Relaxed structures: Na2TiO3

In Na2TiO3, a fraction x of the Ti atoms was replaced by Sn. Every composition used one cell of 24 atoms with 4 of these sites, and the atoms and the lattice relaxed.

Na2SnO3 (C2/c), relaxed in PBEsol:
{"group": "C2/c", "cell": {"a": 5.546, "b": 9.614, "c": 11.085, "beta": 99.8}, "sites": [["Na", "4c", 0.25, 0.25, 0], ["Na", "4e", 0, 0.0854, 0.75], ["Na", "8f", 0.2379, 0.0791, 0.4998], ["O", "8f", 0.0949, 0.4151, 0.1437], ["O", "8f", 0.1472, 0.0992, 0.1427], ["O", "8f", 0.1489, 0.27, 0.6442], ["Sn", "4e", 0, 0.2488, 0.25], ["Sn", "4e", 0, 0.4186, 0.75]]}
